Relaxed structures: Cd3SeTe2

In Cd3SeTe2, a fraction x of the Se atoms was replaced by S. Every composition used one cell of 12 atoms with 2 of these sites, and the atoms and the lattice relaxed.

Cd3SeTe2 (P31m), relaxed in LDA (GPAW):
{"group": "P31m", "cell": {"a": 7.652, "c": 7.246}, "sites": [["Cd", "1a", 0, 0, 0.4941], ["Cd", "2b", "1/3", "2/3", 0.5183], ["Cd", "3c", 0, 0.3473, 0.9905], ["Se", "2b", "1/3", "2/3", 0.8775], ["Te", "1a", 0, 0, 0.8749], ["Te", "3c", 0, 0.3387, 0.3726]]}

Cd3SeTe2 (P31m), relaxed in BLYP (VASP):
{"group": "P31m", "cell": {"a": 8.103, "c": 7.673}, "sites": [["Cd", "1a", 0, 0, 0.4948], ["Cd", "2b", "1/3", "2/3", 0.517], ["Cd", "3c", 0, 0.3475, 0.9911], ["Se", "2b", "1/3", "2/3", 0.8764], ["Te", "1a", 0, 0, 0.8748], ["Te", "3c", 0, 0.3383, 0.3734]]}

Cd3SeTe2 (P31m), relaxed in PBE+D3(BJ) (CP2K):
{"group": "P31m", "cell": {"a": 7.829, "c": 7.418}, "sites": [["Cd", "1a", 0, 0, 0.4939], ["Cd", "2b", "1/3", "2/3", 0.5187], ["Cd", "3c", 0, 0.3473, 0.9905], ["Se", "2b", "1/3", "2/3", 0.8777], ["Te", "1a", 0, 0, 0.8748], ["Te", "3c", 0, 0.3389, 0.3723]]}

Cd6SeSTe4 (P3), relaxed in LDA (GPAW):
{"group": "P3", "cell": {"a": 7.598, "c": 7.197}, "sites": [["Cd", "1a", 0, 0, 0.492], ["Cd", "1b", "1/3", "2/3", 0.5323], ["Cd", "1c", "2/3", "1/3", 0.5169], ["Cd", "3d", 0.0098, 0.3573, 0.9871], ["S", "1b", "1/3", "2/3", 0.8786], ["Se", "1c", "2/3", "1/3", 0.8783], ["Te", "1a", 0, 0, 0.8753], ["Te", "3d", 0.0037, 0.3425, 0.3718]]}

Cd6SeSTe4 (P3), relaxed in BLYP (VASP):
{"group": "P3", "cell": {"a": 8.044, "c": 7.615}, "sites": [["Cd", "1a", 0, 0, 0.4927], ["Cd", "1b", "1/3", "2/3", 0.5302], ["Cd", "1c", "2/3", "1/3", 0.5155], ["Cd", "3d", 0.0096, 0.357, 0.988], ["S", "1b", "1/3", "2/3", 0.8772], ["Se", "1c", "2/3", "1/3", 0.8768], ["Te", "1a", 0, 0, 0.875], ["Te", "3d", 0.0035, 0.3419, 0.3729]]}

Cd6SeSTe4 (P3), relaxed in PBE+D3(BJ) (CP2K):
{"group": "P3", "cell": {"a": 7.773, "c": 7.367}, "sites": [["Cd", "1a", 0, 0, 0.4916], ["Cd", "1b", "1/3", "2/3", 0.5328], ["Cd", "1c", "2/3", "1/3", 0.5171], ["Cd", "3d", 0.0098, 0.3572, 0.9872], ["S", "1b", "1/3", "2/3", 0.879], ["Se", "1c", "2/3", "1/3", 0.8784], ["Te", "1a", 0, 0, 0.875], ["Te", "3d", 0.0039, 0.3429, 0.3715]]}

Cd3STe2 (P31m), relaxed in r2SCAN (VASP):
{"group": "P31m", "cell": {"a": 7.744, "c": 7.328}, "sites": [["Cd", "1a", 0, 0, 0.4901], ["Cd", "2b", "1/3", "2/3", 0.5308], ["Cd", "3c", 0, 0.3582, 0.9834], ["S", "2b", "1/3", "2/3", 0.8791], ["Te", "1a", 0, 0, 0.8762], ["Te", "3c", 0, 0.3426, 0.3713]]}

Cd3STe2 (P31m), relaxed in LDA (GPAW):
{"group": "P31m", "cell": {"a": 7.543, "c": 7.15}, "sites": [["Cd", "1a", 0, 0, 0.49], ["Cd", "2b", "1/3", "2/3", 0.531], ["Cd", "3c", 0, 0.3576, 0.9837], ["S", "2b", "1/3", "2/3", 0.8793], ["Te", "1a", 0, 0, 0.8756], ["Te", "3c", 0, 0.3427, 0.3708]]}

Cd3STe2 (P31m), relaxed in BLYP (VASP):
{"group": "P31m", "cell": {"a": 7.984, "c": 7.561}, "sites": [["Cd", "1a", 0, 0, 0.4903], ["Cd", "2b", "1/3", "2/3", 0.529], ["Cd", "3c", 0, 0.3571, 0.9851], ["S", "2b", "1/3", "2/3", 0.8775], ["Te", "1a", 0, 0, 0.8748], ["Te", "3c", 0, 0.342, 0.3722]]}

Cd3STe2 (P31m), relaxed in PBE+D3(BJ) (CP2K):
{"group": "P31m", "cell": {"a": 7.717, "c": 7.317}, "sites": [["Cd", "1a", 0, 0, 0.4896], ["Cd", "2b", "1/3", "2/3", 0.5314], ["Cd", "3c", 0, 0.3576, 0.9838], ["S", "2b", "1/3", "2/3", 0.8796], ["Te", "1a", 0, 0, 0.8755], ["Te", "3c", 0, 0.343, 0.3705]]}
